Relaxed structures: In6P2As3Sb

Biaxial strain was applied to In6P2As3Sb in the (0001) plane. Positive strain is tensile. The atoms and the rest of the lattice relaxed, so that the only stress is the imposed one.

In6P2As3Sb (P3m1), relaxed in PBEsol (VASP):
{"group": "P3m1", "cell": {"a": 3.941, "c": 20.215}, "sites": [["As", "1b", "1/3", "2/3", 0.1588], ["As", "1c", "2/3", "1/3", 0.3243], ["As", "1c", "2/3", "1/3", 0.8384], ["In", "1a", 0, 0, 0.2384], ["In", "1a", 0, 0, 0.7573], ["In", "1b", "1/3", "2/3", 0.4018], ["In", "1b", "1/3", "2/3", 0.9225], ["In", "1c", "2/3", "1/3", 0.0738], ["In", "1c", "2/3", "1/3", 0.6065], ["P", "1a", 0, 0, 0.9985], ["P", "1b", "1/3", "2/3", 0.6768], ["Sb", "1a", 0, 0, 0.5028]]}

In6P2As3Sb (P3m1), +1% biaxial strain in the (0001) plane, relaxed in r2SCAN (VASP):
{"group": "P3m1", "cell": {"a": 4.017, "c": 20.044}, "sites": [["As", "1b", "1/3", "2/3", 0.1595], ["As", "1c", "2/3", "1/3", 0.325], ["As", "1c", "2/3", "1/3", 0.8381], ["In", "1a", 0, 0, 0.2374], ["In", "1a", 0, 0, 0.7595], ["In", "1b", "1/3", "2/3", 0.4007], ["In", "1b", "1/3", "2/3", 0.922], ["In", "1c", "2/3", "1/3", 0.0742], ["In", "1c", "2/3", "1/3", 0.6068], ["P", "1a", 0, 0, 0.9987], ["P", "1b", "1/3", "2/3", 0.6759], ["Sb", "1a", 0, 0, 0.5023]]}

In6P2As3Sb (P3m1), +1% biaxial strain in the (0001) plane, relaxed in PBEsol (VASP):
{"group": "P3m1", "cell": {"a": 3.98, "c": 20.004}, "sites": [["As", "1b", "1/3", "2/3", 0.1591], ["As", "1c", "2/3", "1/3", 0.3245], ["As", "1c", "2/3", "1/3", 0.8383], ["In", "1a", 0, 0, 0.2385], ["In", "1a", 0, 0, 0.7575], ["In", "1b", "1/3", "2/3", 0.4019], ["In", "1b", "1/3", "2/3", 0.9223], ["In", "1c", "2/3", "1/3", 0.074], ["In", "1c", "2/3", "1/3", 0.6062], ["P", "1a", 0, 0, 0.9985], ["P", "1b", "1/3", "2/3", 0.6765], ["Sb", "1a", 0, 0, 0.5027]]}

In6P2As3Sb (P3m1), +2% biaxial strain in the (0001) plane, relaxed in r2SCAN (VASP):
{"group": "P3m1", "cell": {"a": 4.057, "c": 19.834}, "sites": [["As", "1b", "1/3", "2/3", 0.1597], ["As", "1c", "2/3", "1/3", 0.3252], ["As", "1c", "2/3", "1/3", 0.8379], ["In", "1a", 0, 0, 0.2371], ["In", "1a", 0, 0, 0.7599], ["In", "1b", "1/3", "2/3", 0.4009], ["In", "1b", "1/3", "2/3", 0.922], ["In", "1c", "2/3", "1/3", 0.0745], ["In", "1c", "2/3", "1/3", 0.6065], ["P", "1a", 0, 0, 0.9988], ["P", "1b", "1/3", "2/3", 0.6755], ["Sb", "1a", 0, 0, 0.5021]]}

In6P2As3Sb (P3m1), +2% biaxial strain in the (0001) plane, relaxed in PBEsol (VASP):
{"group": "P3m1", "cell": {"a": 4.02, "c": 19.766}, "sites": [["As", "1b", "1/3", "2/3", 0.1593], ["As", "1c", "2/3", "1/3", 0.3248], ["As", "1c", "2/3", "1/3", 0.8381], ["In", "1a", 0, 0, 0.2385], ["In", "1a", 0, 0, 0.7579], ["In", "1b", "1/3", "2/3", 0.4021], ["In", "1b", "1/3", "2/3", 0.9219], ["In", "1c", "2/3", "1/3", 0.0742], ["In", "1c", "2/3", "1/3", 0.6059], ["P", "1a", 0, 0, 0.9986], ["P", "1b", "1/3", "2/3", 0.6762], ["Sb", "1a", 0, 0, 0.5025]]}

In6P2As3Sb (P3m1), +3% biaxial strain in the (0001) plane, relaxed in r2SCAN (VASP):
{"group": "P3m1", "cell": {"a": 4.097, "c": 19.626}, "sites": [["As", "1b", "1/3", "2/3", 0.1601], ["As", "1c", "2/3", "1/3", 0.3257], ["As", "1c", "2/3", "1/3", 0.8376], ["In", "1a", 0, 0, 0.2372], ["In", "1a", 0, 0, 0.7598], ["In", "1b", "1/3", "2/3", 0.4015], ["In", "1b", "1/3", "2/3", 0.9218], ["In", "1c", "2/3", "1/3", 0.0748], ["In", "1c", "2/3", "1/3", 0.6057], ["P", "1a", 0, 0, 0.9988], ["P", "1b", "1/3", "2/3", 0.675], ["Sb", "1a", 0, 0, 0.502]]}

In6P2As3Sb (P3m1), +3% biaxial strain in the (0001) plane, relaxed in PBEsol (VASP):
{"group": "P3m1", "cell": {"a": 4.059, "c": 19.512}, "sites": [["As", "1b", "1/3", "2/3", 0.1596], ["As", "1c", "2/3", "1/3", 0.3253], ["As", "1c", "2/3", "1/3", 0.8378], ["In", "1a", 0, 0, 0.2384], ["In", "1a", 0, 0, 0.7581], ["In", "1b", "1/3", "2/3", 0.4026], ["In", "1b", "1/3", "2/3", 0.9215], ["In", "1c", "2/3", "1/3", 0.0746], ["In", "1c", "2/3", "1/3", 0.6053], ["P", "1a", 0, 0, 0.9987], ["P", "1b", "1/3", "2/3", 0.6757], ["Sb", "1a", 0, 0, 0.5024]]}

In6P2As3Sb (P3m1), +3% biaxial strain in the (0001) plane, other dimensions held, relaxed in r2SCAN (VASP):
{"group": "P3m1", "cell": {"a": 4.097, "c": 20.242}, "sites": [["As", "1b", "1/3", "2/3", 0.1597], ["As", "1c", "2/3", "1/3", 0.3252], ["As", "1c", "2/3", "1/3", 0.838], ["In", "1a", 0, 0, 0.2361], ["In", "1a", 0, 0, 0.7612], ["In", "1b", "1/3", "2/3", 0.3995], ["In", "1b", "1/3", "2/3", 0.9223], ["In", "1c", "2/3", "1/3", 0.0739], ["In", "1c", "2/3", "1/3", 0.6083], ["P", "1a", 0, 0, 0.9987], ["P", "1b", "1/3", "2/3", 0.6754], ["Sb", "1a", 0, 0, 0.5019]]}

In6P2As3Sb (P3m1), +3% biaxial strain in the (0001) plane, other dimensions held, relaxed in PBEsol (VASP):
{"group": "P3m1", "cell": {"a": 4.059, "c": 20.214}, "sites": [["As", "1b", "1/3", "2/3", 0.1592], ["As", "1c", "2/3", "1/3", 0.3247], ["As", "1c", "2/3", "1/3", 0.8383], ["In", "1a", 0, 0, 0.2378], ["In", "1a", 0, 0, 0.7585], ["In", "1b", "1/3", "2/3", 0.4009], ["In", "1b", "1/3", "2/3", 0.9223], ["In", "1c", "2/3", "1/3", 0.0738], ["In", "1c", "2/3", "1/3", 0.6073], ["P", "1a", 0, 0, 0.9986], ["P", "1b", "1/3", "2/3", 0.6762], ["Sb", "1a", 0, 0, 0.5024]]}
